Relaxed structures: Hf3S4Se2

In a sheet of Hf3S4Se2, one Hf atom in 9 (next to 5 S and 1 Se) was replaced by V or Zr. All runs used one cell of 27 atoms, in which the atoms and the in-plane lattice relaxed.

V substituting for Hf (next to 5 S and 1 Se) in a sheet of Hf3S4Se2, 1 in 9, spin-polarized, relaxed in PBEsol:
27
Lattice="-8.1777 -7.038 0 10.208 -3.4935 0 0 0 16.2435" pbc="T T F"
Se 3.611 -8.406 6.535
Se 3.054 -4.881 6.488
Se 2.374 -1.354 6.488
S 0.385 -7.291 6.692
S -3.088 -6.075 6.704
S 6.436 -6.023 6.704
S -0.337 -3.706 6.664
S 9.209 -3.603 6.692
S 5.78 -2.527 6.699
V 1.674 -8.78 8.119
Hf -1.63 -7.626 8.107
Hf 4.389 -6.453 8.143
Hf -5.149 -6.437 8.143
Hf 0.995 -5.317 8.133
Hf -2.358 -4.096 8.063
Hf 7.213 -4.041 8.107
Hf 3.735 -2.921 8.148
Hf 0.301 -1.715 8.133
S -0.248 -9.15 9.544
S 2.33 -6.93 9.511
S -7.238 -6.76 9.511
S 1.68 -3.317 9.54
S -1.025 -5.657 9.567
S -1.701 -2.151 9.567
Se -3.749 -7.997 9.762
Se -4.414 -4.492 9.762
Se 5.109 -4.484 9.762

Zr substituting for Hf (next to 5 S and 1 Se) in a sheet of Hf3S4Se2, 1 in 9, relaxed in PBEsol:
27
Lattice="-8.255 -7.1592 0 10.3248 -3.5773 0 0 0 16.2435" pbc="T T F"
Se 3.799 -8.547 6.508
Se 3.098 -4.972 6.507
Se 2.407 -1.391 6.507
S 0.325 -7.347 6.685
S -3.087 -6.16 6.721
S 6.549 -6.164 6.721
S -0.359 -3.781 6.687
S 9.275 -3.794 6.685
S 5.859 -2.582 6.718
Zr 1.705 -8.951 8.131
Hf -1.698 -7.75 8.119
Hf -5.156 -6.565 8.122
Hf 4.477 -6.557 8.122
Hf 1.007 -5.37 8.122
Hf -2.387 -4.172 8.124
Hf 7.247 -4.171 8.119
Hf 3.783 -2.983 8.117
Hf 0.318 -1.798 8.122
S -7.223 -6.979 9.528
S 2.405 -6.941 9.528
S 1.712 -3.382 9.521
S -0.353 -9.348 9.56
S -1.022 -5.765 9.558
S -1.712 -2.186 9.558
Se -3.786 -8.156 9.733
Se -4.476 -4.575 9.735
Se 5.158 -4.571 9.733
